Crystal record: YPd5S (P4/mmm)

This crystal was modelled from YPd5Te (P4/mmm) by replacing Te by S.

How was it computed?
Structure relaxed by r2SCAN in the program VASP. Also run on that structure: the hybrid HSE06 (VASP). Relaxed separately: PBEsol (VASP) and the machine-learned potential MACE-MPA-0.

Computing times, on virtual CPUs of a shared Intel Xeon server
Method | k-points | One run
r2SCAN (VASP) | 9×9×5 | 2.8 min on 1 CPU
PBEsol (VASP) | 9×9×5 | 74 s on 1 CPU
HSE06 (VASP) | 8×8×4 | 9.5 min on 16 CPUs
HSEsol (VASP) | 8×8×4 | 11 min on 16 CPUs
MACE-MPA-0 | n/a | under 1 s on 1 CPU
One run is the wall time to compute the 7-atom cell from scratch, at fixed geometry with those k-points, plus any analysis of its bands, orbitals and charges, which differs between methods. HSE06 (VASP) takes its exact exchange from every second k-point along each axis. HSEsol (VASP) takes its exact exchange from every second k-point along each axis.

The formation energy's elemental references include the S8 molecule. Optical values are for the mean permittivity over polarisations, from direct transitions, broadened by 0.1 eV or more, and lack excitons, local fields and phonons. They have a k-mesh of their own (16×16×8), which can leave them a few per cent off. Free electrons have Gaussian fillings of 0.2 eV here, and an assumed damping of 0.1 eV. In tests on known metals, the reflectance of orange or red light was typically 5 points off, but up to 30 in coloured ones such as copper and gold. In tests on known crystals, the index and extinction at 193 nm were typically 0.1 off, and at times 0.6. HSE06 tends to make a metal's bands too wide and its moments too large, so a GGA is often nearer to measurement. The density of states is a broadened average over interpolated bands, and can be 20% or more from the value at the Fermi level itself.

What does the calculation predict?
Property | Method and value
Formation energy (eV/atom) | r2SCAN gives −0.631, PBEsol gives −0.616, MACE-MPA-0 gives −0.598
Volume per atom (Å³) | r2SCAN gives 16.60, PBEsol gives 16.05, MACE-MPA-0 gives 16.96
Reflectance at 589 nm (%) | r2SCAN gives 52.3, PBEsol gives 54.9
Refractive index at 589 nm | r2SCAN gives 2.95, PBEsol gives 3.14
Extinction coefficient at 193 nm | r2SCAN gives 1.87, PBEsol gives 1.79
Bulk modulus (GPa) | MACE-MPA-0 gives 117
Density of states at E_F (states/eV per atom) | r2SCAN gives 0.49, HSE06 gives 0.33, PBEsol gives 0.46
Highest phonon at Γ (cm⁻¹) | PBEsol gives 271, MACE-MPA-0 gives 210

It has no band gap in r2SCAN, and the states at the Fermi level are mainly Pd d. It has none in HSE06 or HSEsol either.

What is known of its stability?
At 0 K, PBEsol finds no imaginary vibration at the zone centre.

Where are the atoms?
The crystal is tetragonal (P4/mmm). Its primitive cell in extended XYZ format, in Å:
7
Lattice="4.0679 0 0 0 4.0679 0 0 0 7.022" pbc="T T T"
Y 0 0 0
Pd 2.034 2.034 0
Pd 0 2.034 2.075
Pd 0 2.034 4.947
Pd 2.034 0 2.075
Pd 2.034 0 4.947
S 2.034 2.034 3.511